Relaxed structures: La2O

In La2O, every O atom was replaced by C or N. Each began in the structure of La2O, and the atoms and the lattice relaxed within its symmetry.

La2O (P4/mmm), relaxed in PBEsol (our DFT code):
{"group": "P4/mmm", "cell": {"a": 3.613, "c": 5.062}, "sites": [["La", "1a", 0, 0, 0], ["La", "1d", 0.5, 0.5, 0.5], ["O", "1b", 0, 0, 0.5]]}

La2O (P4/mmm), relaxed in WC (GPAW):
{"group": "P4/mmm", "cell": {"a": 3.621, "c": 5.08}, "sites": [["La", "1a", 0, 0, 0], ["La", "1d", 0.5, 0.5, 0.5], ["O", "1b", 0, 0, 0.5]]}

La2O (P4/mmm), relaxed in TM (VASP):
{"group": "P4/mmm", "cell": {"a": 3.65, "c": 5.117}, "sites": [["La", "1a", 0, 0, 0], ["La", "1d", 0.5, 0.5, 0.5], ["O", "1b", 0, 0, 0.5]]}

La2O (P4/mmm), relaxed in LDA (CP2K):
{"group": "P4/mmm", "cell": {"a": 3.609, "c": 5.094}, "sites": [["La", "1a", 0, 0, 0], ["La", "1d", 0.5, 0.5, 0.5], ["O", "1b", 0, 0, 0.5]]}

La2C (P4/mmm), unstable to distortion according to a learned potential, relaxed in WC (GPAW):
{"group": "P4/mmm", "cell": {"a": 3.826, "c": 5.173}, "sites": [["C", "1b", 0, 0, 0.5], ["La", "1a", 0, 0, 0], ["La", "1d", 0.5, 0.5, 0.5]]}

La2C (P4/mmm), unstable to distortion according to a learned potential, relaxed in r2SCAN (our DFT code):
{"group": "P4/mmm", "cell": {"a": 3.892, "c": 5.247}, "sites": [["C", "1b", 0, 0, 0.5], ["La", "1a", 0, 0, 0], ["La", "1d", 0.5, 0.5, 0.5]]}

La2C (P4/mmm), unstable to distortion according to a learned potential, relaxed in TM (VASP):
{"group": "P4/mmm", "cell": {"a": 3.855, "c": 5.22}, "sites": [["C", "1b", 0, 0, 0.5], ["La", "1a", 0, 0, 0], ["La", "1d", 0.5, 0.5, 0.5]]}

La2C (P4/mmm), unstable to distortion according to a learned potential, relaxed in LDA (CP2K):
{"group": "P4/mmm", "cell": {"a": 3.807, "c": 5.178}, "sites": [["C", "1b", 0, 0, 0.5], ["La", "1a", 0, 0, 0], ["La", "1d", 0.5, 0.5, 0.5]]}

La2N (P4/mmm), relaxed in r2SCAN (our DFT code):
{"group": "P4/mmm", "cell": {"a": 3.769, "c": 5.113}, "sites": [["La", "1a", 0, 0, 0], ["La", "1d", 0.5, 0.5, 0.5], ["N", "1b", 0, 0, 0.5]]}

La2N (P4/mmm), relaxed in TM (VASP):
{"group": "P4/mmm", "cell": {"a": 3.747, "c": 5.092}, "sites": [["La", "1a", 0, 0, 0], ["La", "1d", 0.5, 0.5, 0.5], ["N", "1b", 0, 0, 0.5]]}

La2N (P4/mmm), relaxed in LDA (CP2K):
{"group": "P4/mmm", "cell": {"a": 3.716, "c": 5.062}, "sites": [["La", "1a", 0, 0, 0], ["La", "1d", 0.5, 0.5, 0.5], ["N", "1b", 0, 0, 0.5]]}

La2N (P4/mmm), held on the lattice of La2O, relaxed in PBEsol (our DFT code):
{"group": "P4/mmm", "cell": {"a": 3.613, "c": 5.062}, "sites": [["La", "1a", 0, 0, 0], ["La", "1d", 0.5, 0.5, 0.5], ["N", "1b", 0, 0, 0.5]]}

La2N (P4/mmm), held on the lattice of La2O, relaxed in WC (GPAW):
{"group": "P4/mmm", "cell": {"a": 3.621, "c": 5.08}, "sites": [["La", "1a", 0, 0, 0], ["La", "1d", 0.5, 0.5, 0.5], ["N", "1b", 0, 0, 0.5]]}

La2N (P4/mmm), held on the lattice of La2O, relaxed in r2SCAN (our DFT code):
{"group": "P4/mmm", "cell": {"a": 3.671, "c": 5.136}, "sites": [["La", "1a", 0, 0, 0], ["La", "1d", 0.5, 0.5, 0.5], ["N", "1b", 0, 0, 0.5]]}

La2N (P4/mmm), held on the lattice of La2O, relaxed in TM (VASP):
{"group": "P4/mmm", "cell": {"a": 3.65, "c": 5.117}, "sites": [["La", "1a", 0, 0, 0], ["La", "1d", 0.5, 0.5, 0.5], ["N", "1b", 0, 0, 0.5]]}

La2N (P4/mmm), held on the lattice of La2O, relaxed in LDA (CP2K):
{"group": "P4/mmm", "cell": {"a": 3.609, "c": 5.094}, "sites": [["La", "1a", 0, 0, 0], ["La", "1d", 0.5, 0.5, 0.5], ["N", "1b", 0, 0, 0.5]]}
